Relaxed structures: LaFeO3

In LaFeO3, every Fe atom was replaced by V or Mn. Each began in the structure of LaFeO3, and the atoms and the lattice relaxed within its symmetry.

LaFeO3 (Pm-3m), spin-polarized, unstable to distortion according to a learned potential, relaxed in rev-vdW-DF2 (VASP) (doubtful):
{"group": "Pm-3m", "cell": {"a": 3.833}, "sites": [["Fe", "1b", 0.5, 0.5, 0.5], ["La", "1a", 0, 0, 0], ["O", "3c", 0, 0.5, 0.5]]}

LaFeO3 (Pm-3m), spin-polarized, unstable to distortion according to a learned potential, relaxed in LAK (VASP):
{"group": "Pm-3m", "cell": {"a": 3.956}, "sites": [["Fe", "1b", 0.5, 0.5, 0.5], ["La", "1a", 0, 0, 0], ["O", "3c", 0, 0.5, 0.5]]}

LaFeO3 (Pm-3m), spin-polarized, unstable to distortion according to a learned potential, relaxed in WC (SIESTA) (doubtful):
{"group": "Pm-3m", "cell": {"a": 3.821}, "sites": [["Fe", "1b", 0.5, 0.5, 0.5], ["La", "1a", 0, 0, 0], ["O", "3c", 0, 0.5, 0.5]]}

LaMnO3 (Pm-3m), spin-polarized, unstable to distortion according to a learned potential, relaxed in r2SCAN (VASP):
{"group": "Pm-3m", "cell": {"a": 3.899}, "sites": [["La", "1a", 0, 0, 0], ["Mn", "1b", 0.5, 0.5, 0.5], ["O", "3c", 0, 0.5, 0.5]]}

LaMnO3 (Pm-3m), spin-polarized, unstable to distortion according to a learned potential, relaxed in rev-vdW-DF2 (VASP):
{"group": "Pm-3m", "cell": {"a": 3.866}, "sites": [["La", "1a", 0, 0, 0], ["Mn", "1b", 0.5, 0.5, 0.5], ["O", "3c", 0, 0.5, 0.5]]}

LaMnO3 (Pm-3m), spin-polarized, unstable to distortion according to a learned potential, relaxed in LAK (VASP):
{"group": "Pm-3m", "cell": {"a": 3.941}, "sites": [["La", "1a", 0, 0, 0], ["Mn", "1b", 0.5, 0.5, 0.5], ["O", "3c", 0, 0.5, 0.5]]}

LaMnO3 (Pm-3m), spin-polarized, unstable to distortion according to a learned potential, relaxed in WC (SIESTA):
{"group": "Pm-3m", "cell": {"a": 3.851}, "sites": [["La", "1a", 0, 0, 0], ["Mn", "1b", 0.5, 0.5, 0.5], ["O", "3c", 0, 0.5, 0.5]]}
